Relaxed structures: Na2ZnSn2S6

In Na2ZnSn2S6, one Na atom in 8 was replaced by Li or Hg. All runs used one cell of 44 atoms, in which the atoms and the lattice relaxed.

Na2ZnSn2S6 (Fdd2), relaxed in HSE06:
{"group": "Fdd2", "cell": {"a": 13.04, "b": 23.887, "c": 7.389}, "sites": [["Na", "16b", 0.0799, 0.202, 0.9977], ["S", "16b", 0.0407, 0.4223, 0.5586], ["S", "16b", 0.0562, 0.3652, 0.0665], ["S", "16b", 0.1041, 0.2673, 0.673], ["Sn", "16b", 0.1224, 0.1118, 0.5107], ["Zn", "8a", 0, 0, 0.2412]]}

Na2ZnSn2S6 (Fdd2), relaxed in PBEsol:
{"group": "Fdd2", "cell": {"a": 12.976, "b": 23.405, "c": 7.266}, "sites": [["Na", "16b", 0.0803, 0.2015, 0.0007], ["S", "16b", 0.0347, 0.4208, 0.5539], ["S", "16b", 0.0559, 0.3625, 0.0734], ["S", "16b", 0.1045, 0.2644, 0.6698], ["Sn", "16b", 0.1221, 0.1112, 0.5108], ["Zn", "8a", 0, 0, 0.237]]}

Na2ZnSn2S6 (Fdd2), relaxed in r2SCAN+rVV10:
{"group": "Fdd2", "cell": {"a": 13.0, "b": 23.462, "c": 7.243}, "sites": [["Na", "16b", 0.079, 0.2992, 0.5012], ["S", "16b", 0.0371, 0.0792, 0.9471], ["S", "16b", 0.0549, 0.137, 0.4256], ["S", "16b", 0.1043, 0.2351, 0.8294], ["Sn", "16b", 0.1225, 0.3889, 0.9876], ["Zn", "8a", 0, 0, 0.7641]]}

Li substituting for Na in Na2ZnSn2S6 (Fdd2), 1 in 8, relaxed in HSE06:
44
Lattice="0.0303 -0.0055 7.3162 -6.5136 0.0262 -3.6852 0.0846 -23.9305 0.0178" pbc="T T T"
Na -4.266 -22.776 -1.861
Zn -6.413 -11.946 -1.766
Sn -4.79 -8.617 -1.792
S -5.277 -6.434 -1.015
S -5.721 -20.688 -0.546
S -5.854 -10.16 -0.355
Sn -4.915 -2.669 -0.144
Na -1.005 -19.1 -0.008
Na -5.403 -16.784 -0.003
Sn -1.47 -9.177 0.001
Zn -3.241 -5.952 0.125
S -4.623 -0.405 0.486
S -1.786 -11.454 0.585
S -2.467 -21.182 1.296
S -3.884 -14.705 1.294
S -3.777 -4.061 1.4
S -2.53 -7.714 1.543
Sn -4.789 -20.626 1.712
Sn -1.571 -15.278 1.73
Na -2.247 -1.174 1.799
Na -4.174 -10.77 1.905
S -5.084 -18.365 2.361
S -1.273 -17.539 2.366
S -0.716 -3.244 3.086
S -5.929 -22.079 3.192
S -0.447 -13.841 3.234
S -5.616 -8.638 3.235
Sn -1.531 -21.269 3.551
Sn -4.795 -14.616 3.556
Zn -3.182 -17.954 3.699
Li -1.044 -7.082 3.736
Na -5.521 -4.996 3.699
S -1.838 -23.53 4.189
S -4.474 -12.364 4.223
S -3.99 -2.826 4.908
S -2.662 -19.818 5.04
S -3.686 -16.086 5.04
S -2.397 -9.023 5.071
Sn -1.66 -3.344 5.328
Na -2.087 -13.055 5.53
Zn -0.019 -0.032 5.505
S -1.404 -5.63 5.92
S -0.607 -15.162 6.796
S -0.543 -1.905 6.834

Li substituting for Na in Na2ZnSn2S6 (Fdd2), 1 in 8, relaxed in PBEsol:
44
Lattice="0.0285 -0.0124 7.1958 -6.4772 0.0276 -3.6231 0.0785 -23.4268 0.0403" pbc="T T T"
Na -4.258 -22.29 -1.833
Sn -4.764 -8.409 -1.764
Zn -6.386 -11.684 -1.684
S -5.254 -6.223 -0.971
S -5.698 -20.189 -0.565
S -5.934 -9.876 -0.304
Sn -4.889 -2.601 -0.139
Na -1 -18.72 -0.008
Na -5.369 -16.405 0
Sn -1.458 -9.007 0.005
Zn -3.223 -5.828 0.151
S -4.599 -0.33 0.507
S -1.777 -11.289 0.608
S -2.459 -20.806 1.248
S -3.856 -14.321 1.245
S -3.688 -3.949 1.419
S -2.585 -7.589 1.56
Sn -4.761 -20.176 1.703
Sn -1.565 -14.971 1.72
Na -2.227 -1.159 1.749
Na -4.156 -10.517 1.859
S -5.052 -17.908 2.367
S -1.269 -17.239 2.371
S -0.707 -3.239 2.977
S -5.59 -8.396 3.132
S -5.98 -21.576 3.193
S -0.365 -13.582 3.234
Sn -1.524 -20.842 3.517
Sn -4.772 -14.283 3.519
Na -5.509 -4.883 3.628
Zn -3.164 -17.573 3.69
Li -1.034 -7.039 3.667
S -1.831 -23.108 4.171
S -4.459 -12.024 4.201
S -3.972 -2.71 4.775
S -2.394 -8.928 4.942
S -2.731 -19.436 5.013
S -3.583 -15.704 5.012
Sn -1.658 -3.301 5.227
Na -2.079 -12.811 5.434
Zn -0.019 -0.04 5.447
S -1.422 -5.597 5.825
S -0.598 -14.911 6.654
S -0.464 -1.918 6.751

Li substituting for Na in Na2ZnSn2S6 (Fdd2), 1 in 8, relaxed in r2SCAN:
44
Lattice="0.0296 -0.0035 7.2662 -6.5196 0.0257 -3.6593 0.0872 -23.7324 0.0111" pbc="T T T"
Na -4.256 -22.56 -1.855
Sn -4.795 -8.544 -1.787
Zn -6.414 -11.851 -1.735
S -5.273 -6.356 -1.001
S -5.733 -20.485 -0.576
S -5.885 -10.067 -0.334
Sn -4.919 -2.638 -0.149
Na -0.99 -18.966 -0.014
Na -5.421 -16.61 -0.004
Sn -1.47 -9.118 -0.012
Zn -3.245 -5.903 0.134
S -4.634 -0.372 0.497
S -1.776 -11.396 0.594
S -2.475 -21.034 1.254
S -3.874 -14.548 1.253
S -3.763 -4.02 1.404
S -2.561 -7.669 1.537
Sn -4.792 -20.442 1.688
Sn -1.569 -15.161 1.706
Na -2.257 -1.175 1.785
Na -4.157 -10.642 1.895
S -5.079 -18.179 2.353
S -1.28 -17.424 2.357
S -0.711 -3.238 3.035
S -5.953 -21.881 3.179
S -0.422 -13.742 3.225
S -5.629 -8.535 3.184
Sn -1.531 -21.098 3.515
Sn -4.793 -14.481 3.522
Zn -3.183 -17.802 3.686
Li -1.054 -7.052 3.705
Na -5.529 -4.946 3.667
S -1.83 -23.361 4.17
S -4.482 -12.228 4.207
S -3.991 -2.773 4.845
S -2.684 -19.661 5.016
S -3.664 -15.939 5.018
S -2.408 -8.994 5.002
Sn -1.663 -3.317 5.283
Na -2.098 -12.972 5.49
Zn -0.018 -0.028 5.484
S -1.419 -5.606 5.888
S -0.594 -15.062 6.717
S -0.523 -1.895 6.803

Li substituting for Na in Na2ZnSn2S6 (Fdd2), 1 in 8, relaxed in r2SCAN+rVV10:
44
Lattice="0.0283 -0.0028 7.187 -6.4888 0.0258 -3.6184 0.0895 -23.4901 0.009" pbc="T T T"
Na -4.237 -22.324 -1.849
Sn -4.775 -8.446 -1.762
Zn -6.375 -11.73 -1.691
S -5.262 -6.263 -0.977
S -5.716 -20.254 -0.603
S -5.888 -9.939 -0.295
Sn -4.899 -2.604 -0.149
Na -0.981 -18.785 -0.031
Na -5.399 -16.411 -0.011
Sn -1.458 -9.037 -0.014
Zn -3.231 -5.843 0.155
S -4.61 -0.34 0.495
S -1.765 -11.311 0.594
S -2.472 -20.844 1.207
S -3.841 -14.365 1.214
S -3.731 -3.962 1.418
S -2.568 -7.616 1.547
Sn -4.771 -20.218 1.654
Sn -1.554 -15.015 1.676
Na -2.254 -1.176 1.761
Na -4.118 -10.503 1.877
S -5.058 -17.958 2.322
S -1.266 -17.276 2.327
S -0.706 -3.227 2.977
S -5.606 -8.417 3.131
S -5.95 -21.628 3.159
S -0.386 -13.63 3.21
Sn -1.528 -20.895 3.464
Sn -4.758 -14.315 3.48
Na -5.513 -4.897 3.627
Zn -3.166 -17.618 3.657
Li -1.053 -7.011 3.664
S -1.829 -23.154 4.124
S -4.446 -12.065 4.171
S -3.972 -2.727 4.77
S -2.407 -8.935 4.928
S -2.698 -19.484 4.975
S -3.612 -15.751 4.983
Sn -1.658 -3.293 5.22
Na -2.076 -12.841 5.42
Zn -0.022 -0.027 5.443
S -1.417 -5.58 5.823
S -0.573 -14.925 6.615
S -0.499 -1.9 6.752

Hg substituting for Na in Na2ZnSn2S6 (Fdd2), 1 in 8, spin-polarized, relaxed in HSE06:
44
Lattice="0.0106 0.0468 7.4053 -6.5128 -0.0281 -3.7125 -0.0154 -23.9917 -0.1524" pbc="T T T"
Na -4.287 -22.832 -1.965
Zn -6.488 -12.062 -1.892
Sn -4.89 -8.759 -1.947
S -5.18 -6.471 -1.318
S -5.769 -20.767 -0.624
S -5.963 -10.263 -0.483
Sn -1.604 -9.344 -0.187
Na -1.081 -19.108 -0.131
Na -5.495 -16.829 -0.11
Sn -4.913 -2.684 -0.064
Zn -3.303 -6.03 0.049
S -1.88 -11.601 0.479
S -4.582 -0.429 0.581
S -2.516 -21.217 1.228
S -3.988 -14.773 1.236
S -2.782 -7.931 1.328
S -3.793 -4.171 1.401
Sn -4.848 -20.676 1.641
Sn -1.664 -15.326 1.644
Na -4.26 -10.798 1.818
Na -2.169 -1.054 1.875
Zn -6.481 0.009 1.925
S -5.166 -18.418 2.28
S -1.364 -17.588 2.286
S -5.965 -22.138 3.129
S -0.522 -13.903 3.149
S -5.781 -8.727 3.185
S -0.74 -3.161 3.242
Sn -1.585 -21.282 3.49
Sn -4.9 -14.68 3.503
Hg -1.277 -6.656 3.492
Zn -3.268 -17.992 3.63
Na -5.399 -4.884 3.689
S -1.886 -23.541 4.141
S -4.581 -12.426 4.159
S -2.734 -19.849 4.981
S -3.786 -16.146 4.99
S -2.54 -9.169 4.975
S -3.994 -2.742 5.073
Na -2.178 -13.094 5.463
Sn -1.663 -3.245 5.503
S -1.355 -5.511 6.159
S -0.718 -15.19 6.792
S -0.514 -1.813 6.992

Hg substituting for Na in Na2ZnSn2S6 (Fdd2), 1 in 8, spin-polarized, relaxed in PBEsol:
44
Lattice="0.0182 0.0291 7.2697 -6.4732 -0.0155 -3.6513 -0.0024 -23.4942 -0.0957" pbc="T T T"
Na -4.271 -22.353 -1.917
Sn -4.857 -8.545 -1.879
Zn -6.441 -11.795 -1.801
S -5.196 -6.269 -1.188
S -5.728 -20.273 -0.628
S -6 -10.004 -0.401
Sn -1.574 -9.144 -0.176
Na -1.054 -18.76 -0.101
Na -5.434 -16.474 -0.091
Sn -4.881 -2.606 -0.073
Zn -3.287 -5.887 0.096
S -1.848 -11.411 0.509
S -4.557 -0.34 0.579
S -2.493 -20.862 1.197
S -3.936 -14.403 1.188
S -2.751 -7.739 1.398
S -3.669 -4.024 1.419
Sn -4.801 -20.236 1.646
Sn -1.635 -15.033 1.645
Na -4.223 -10.577 1.796
Na -2.164 -1.084 1.815
Zn -6.446 0.007 1.908
S -5.107 -17.97 2.301
S -1.334 -17.3 2.305
S -6.005 -21.639 3.147
S -5.716 -8.467 3.099
S -0.721 -3.193 3.114
S -0.431 -13.648 3.157
Hg -1.346 -6.501 3.426
Sn -1.563 -20.873 3.47
Sn -4.847 -14.358 3.466
Zn -3.223 -17.625 3.635
Na -5.355 -4.844 3.604
S -1.861 -23.142 4.133
S -4.532 -12.097 4.142
S -2.507 -8.99 4.835
S -3.969 -2.651 4.909
S -2.779 -19.482 4.969
S -3.656 -15.771 4.968
Na -2.147 -12.877 5.382
Sn -1.653 -3.202 5.381
S -1.369 -5.491 6.029
S -0.679 -14.962 6.648
S -0.424 -1.839 6.888

Hg substituting for Na in Na2ZnSn2S6 (Fdd2), 1 in 8, spin-polarized, relaxed in r2SCAN:
44
Lattice="0.0131 0.0476 7.3387 -6.5177 -0.031 -3.6813 -0.0248 -23.7954 -0.1551" pbc="T T T"
Na -4.295 -22.632 -1.955
Zn -6.491 -11.966 -1.865
Sn -4.911 -8.673 -1.92
S -5.195 -6.387 -1.266
S -5.794 -20.575 -0.66
S -5.999 -10.177 -0.453
Sn -1.603 -9.276 -0.209
Na -1.081 -18.982 -0.144
Na -5.51 -16.671 -0.122
Sn -4.909 -2.658 -0.065
Zn -3.313 -5.982 0.073
S -1.87 -11.534 0.477
S -4.59 -0.398 0.591
S -2.536 -21.08 1.176
S -3.981 -14.622 1.179
S -2.809 -7.889 1.329
S -3.761 -4.125 1.417
Sn -4.862 -20.5 1.608
Sn -1.663 -15.211 1.608
Na -4.244 -10.679 1.804
Na -2.182 -1.081 1.864
Zn -6.486 0.007 1.925
S -5.166 -18.238 2.26
S -1.373 -17.476 2.266
S -6.003 -21.943 3.111
S -0.502 -13.804 3.126
S -5.792 -8.614 3.132
S -0.724 -3.171 3.19
Sn -1.599 -21.12 3.443
Hg -1.356 -6.569 3.447
Sn -4.898 -14.548 3.452
Zn -3.273 -17.845 3.601
Na -5.398 -4.851 3.663
S -1.89 -23.381 4.114
S -4.587 -12.293 4.128
S -2.767 -19.698 4.943
S -2.563 -9.108 4.891
S -3.763 -16.002 4.951
S -3.981 -2.703 5
Na -2.184 -13.01 5.402
Sn -1.654 -3.229 5.457
S -1.357 -5.498 6.136
S -0.703 -15.094 6.687
S -0.487 -1.808 6.954

Hg substituting for Na in Na2ZnSn2S6 (Fdd2), 1 in 8, spin-polarized, relaxed in r2SCAN+rVV10:
44
Lattice="0.019 0.049 7.247 -6.4884 -0.0333 -3.6405 -0.031 -23.5521 -0.1591" pbc="T T T"
Na -4.275 -22.399 -1.938
Sn -4.911 -8.568 -1.913
Zn -6.475 -11.839 -1.839
S -5.202 -6.288 -1.248
S -5.771 -20.344 -0.678
S -6.023 -10.044 -0.435
Sn -1.607 -9.193 -0.242
Na -1.062 -18.819 -0.135
Na -5.494 -16.49 -0.119
Sn -4.868 -2.619 -0.069
Zn -3.308 -5.924 0.074
S -1.874 -11.448 0.447
S -4.546 -0.363 0.593
S -2.528 -20.899 1.143
S -3.953 -14.451 1.129
S -2.831 -7.84 1.311
S -3.702 -4.065 1.419
Sn -4.835 -20.285 1.585
Sn -1.654 -15.07 1.577
Na -4.232 -10.569 1.755
Na -2.157 -1.077 1.838
Zn -6.441 0 1.93
S -5.142 -18.027 2.239
S -1.358 -17.329 2.244
S -5.777 -8.499 3.046
S -5.998 -21.699 3.1
S -0.48 -13.681 3.101
S -0.694 -3.153 3.12
Sn -1.587 -20.917 3.405
Sn -4.872 -14.385 3.397
Hg -1.409 -6.47 3.36
Zn -3.253 -17.661 3.583
Na -5.378 -4.776 3.608
S -1.878 -23.176 4.075
S -4.56 -12.132 4.07
S -2.572 -9.021 4.776
S -2.771 -19.519 4.915
S -3.719 -15.807 4.912
S -3.938 -2.647 4.906
Na -2.182 -12.907 5.318
Sn -1.63 -3.209 5.379
S -1.342 -5.479 6.049
S -0.685 -14.969 6.57
S -0.438 -1.829 6.895
